Relaxed structures: Ta4Mo

Films of Ta4Mo with (0001) faces were cut to different thicknesses. Each has the bulk's composition, and bare surfaces. Indices refer to the conventional cell of the ordered crystal (R-3m). On the cubic axes of the simpler crystal in which Mo and Ta aren't told apart, (0001) is of the type {111}. The in-plane lattice was held at the bulk's, and all atoms relaxed.

Ta4Mo (R-3m), relaxed in MS0 (VASP):
{"group": "R-3m", "cell": {"a": 4.574, "c": 14.117}, "sites": [["Mo", "3a", 0, 0, 0], ["Ta", "6c", 0, 0, 0.1949], ["Ta", "6c", 0, 0, 0.3969]]}

The (0001) surface of Ta4Mo (R-3m), 4.7 Å film, relaxed in r2SCAN (VASP):
5
Lattice="4.6232 0 0 -2.3116 4.0038 0 0 0 16.9043" pbc="T T F"
Ta 0 0 6.761
Ta 0 2.669 7.637
Mo 2.312 1.335 8.452
Ta 0 0 9.268
Ta 0 2.669 10.143

The (0001) surface of Ta4Mo (R-3m), 4.7 Å film, relaxed in PBEsol (VASP):
5
Lattice="4.5852 0 0 -2.2926 3.9709 0 0 0 16.9043" pbc="T T F"
Ta 0 0 6.77
Ta 0 2.647 7.623
Mo 2.293 1.324 8.452
Ta 0 0 9.282
Ta 0 2.647 10.134

The (0001) surface of Ta4Mo (R-3m), 4.7 Å film, relaxed in MS0 (VASP):
5
Lattice="4.5735 0 0 -2.2867 3.9608 0 0 0 16.9043" pbc="T T F"
Ta 0 0 6.779
Ta 0 2.641 7.626
Mo 2.287 1.32 8.452
Ta 0 0 9.278
Ta 0 2.641 10.125

The (0001) surface of Ta4Mo (R-3m), 9.4 Å film, relaxed in r2SCAN (VASP):
10
Lattice="4.6232 0 0 -2.3116 4.0038 0 0 0 21.6055" pbc="T T F"
Ta 0 0 6.799
Ta 0 2.669 7.658
Mo 2.312 1.335 8.379
Ta 0 0 9.396
Ta 0 2.669 10.398
Ta 2.312 1.335 11.208
Ta 0 0 12.21
Mo 0 2.669 13.226
Ta 2.312 1.335 13.948
Ta 0 0 14.807

The (0001) surface of Ta4Mo (R-3m), 9.4 Å film, relaxed in PBEsol (VASP):
10
Lattice="4.5852 0 0 -2.2926 3.9709 0 0 0 21.6055" pbc="T T F"
Ta 0 0 6.817
Ta 0 2.647 7.659
Mo 2.293 1.324 8.392
Ta 0 0 9.407
Ta 0 2.647 10.388
Ta 2.293 1.324 11.217
Ta 0 0 12.198
Mo 0 2.647 13.213
Ta 2.293 1.324 13.946
Ta 0 0 14.788

The (0001) surface of Ta4Mo (R-3m), 9.4 Å film, relaxed in MS0 (VASP):
10
Lattice="4.5735 0 0 -2.2867 3.9608 0 0 0 21.6055" pbc="T T F"
Ta 0 0 6.826
Ta 0 2.641 7.666
Mo 2.287 1.32 8.395
Ta 0 0 9.406
Ta 0 2.641 10.386
Ta 2.287 1.32 11.219
Ta 0 0 12.2
Mo 0 2.641 13.211
Ta 2.287 1.32 13.94
Ta 0 0 14.779

The (0001) surface of Ta4Mo (R-3m), 14.1 Å film, relaxed in r2SCAN (VASP):
15
Lattice="4.6232 0 0 -2.3116 4.0038 0 0 0 26.3068" pbc="T T F"
Ta 0 0 6.76
Ta 0 2.669 7.62
Mo 2.312 1.335 8.349
Ta 0 0 9.385
Ta 0 2.669 10.364
Ta 2.312 1.335 11.174
Ta 0 0 12.273
Mo 0 2.669 13.153
Ta 2.312 1.335 14.034
Ta 0 0 15.133
Ta 0 2.669 15.942
Ta 2.312 1.335 16.921
Mo 0 0 17.957
Ta 0 2.669 18.686
Ta 2.312 1.335 19.547

The (0001) surface of Ta4Mo (R-3m), 14.1 Å film, relaxed in PBEsol (VASP):
15
Lattice="4.5852 0 0 -2.2926 3.9709 0 0 0 26.3068" pbc="T T F"
Ta 0 0 6.813
Ta 0 2.647 7.65
Mo 2.293 1.324 8.39
Ta 0 0 9.419
Ta 0 2.647 10.376
Ta 2.293 1.324 11.198
Ta 0 0 12.275
Mo 0 2.647 13.153
Ta 2.293 1.324 14.032
Ta 0 0 15.109
Ta 0 2.647 15.931
Ta 2.293 1.324 16.888
Mo 0 0 17.917
Ta 0 2.647 18.657
Ta 2.293 1.324 19.494

The (0001) surface of Ta4Mo (R-3m), 14.1 Å film, relaxed in MS0 (VASP):
15
Lattice="4.5735 0 0 -2.2867 3.9608 0 0 0 26.3068" pbc="T T F"
Ta 0 0 6.818
Ta 0 2.641 7.657
Mo 2.287 1.32 8.392
Ta 0 0 9.411
Ta 0 2.641 10.375
Ta 2.287 1.32 11.201
Ta 0 0 12.274
Mo 0 2.641 13.153
Ta 2.287 1.32 14.033
Ta 0 0 15.106
Ta 0 2.641 15.932
Ta 2.287 1.32 16.895
Mo 0 0 17.915
Ta 0 2.641 18.65
Ta 2.287 1.32 19.489
